Relaxed structures: Co3Ag4Cu

In Co3Ag4Cu, every Co atom was replaced by Mo or Ir. Each began in the structure of Co3Ag4Cu, and the atoms and the lattice relaxed within its symmetry.

Co3Ag4Cu (P2/m), spin-polarized, unstable to distortion according to a learned potential, relaxed in r2SCAN (VASP):
{"group": "P2/m", "cell": {"a": 4.845, "b": 2.682, "c": 8.937, "beta": 93.28}, "sites": [["Ag", "1a", 0, 0, 0], ["Ag", "1c", 0, 0, 0.5], ["Ag", "2m", 0.3251, 0, 0.7552], ["Co", "1h", 0.5, 0.5, 0.5], ["Co", "2n", 0.1989, 0.5, 0.2596], ["Cu", "1e", 0.5, 0.5, 0]]}

Mo3Ag4Cu (P2/m), unstable to distortion according to a learned potential, relaxed in PBEsol (VASP):
{"group": "P2/m", "cell": {"a": 5.171, "b": 2.633, "c": 9.129, "beta": 93.81}, "sites": [["Ag", "1a", 0, 0, 0], ["Ag", "1c", 0, 0, 0.5], ["Ag", "2m", 0.2924, 0, 0.7597], ["Cu", "1e", 0.5, 0.5, 0], ["Mo", "1h", 0.5, 0.5, 0.5], ["Mo", "2n", 0.2215, 0.5, 0.2578]]}

Ir3Ag4Cu (P2/m), relaxed in PBEsol (VASP):
{"group": "P2/m", "cell": {"a": 4.958, "b": 2.671, "c": 9.102, "beta": 92.24}, "sites": [["Ag", "1a", 0, 0, 0], ["Ag", "1c", 0, 0, 0.5], ["Ag", "2m", 0.2881, 0, 0.7571], ["Cu", "1e", 0.5, 0.5, 0], ["Ir", "1h", 0.5, 0.5, 0.5], ["Ir", "2n", 0.2241, 0.5, 0.2486]]}

Ir3Ag4Cu (P2/m), held on the lattice of Co3Ag4Cu, relaxed in r2SCAN (VASP):
{"group": "P2/m", "cell": {"a": 4.846, "b": 2.682, "c": 8.937, "beta": 93.27}, "sites": [["Ag", "1a", 0, 0, 0], ["Ag", "1c", 0, 0, 0.5], ["Ag", "2m", 0.2942, 0, 0.7593], ["Cu", "1e", 0.5, 0.5, 0], ["Ir", "1h", 0.5, 0.5, 0.5], ["Ir", "2n", 0.217, 0.5, 0.2482]]}

Ir3Ag4Cu (P2/m), held on the lattice of Co3Ag4Cu, relaxed in PBEsol (VASP):
{"group": "P2/m", "cell": {"a": 4.734, "b": 2.649, "c": 8.818, "beta": 93.58}, "sites": [["Ag", "1a", 0, 0, 0], ["Ag", "1c", 0, 0, 0.5], ["Ag", "2m", 0.302, 0, 0.7594], ["Cu", "1e", 0.5, 0.5, 0], ["Ir", "1h", 0.5, 0.5, 0.5], ["Ir", "2n", 0.207, 0.5, 0.2482]]}
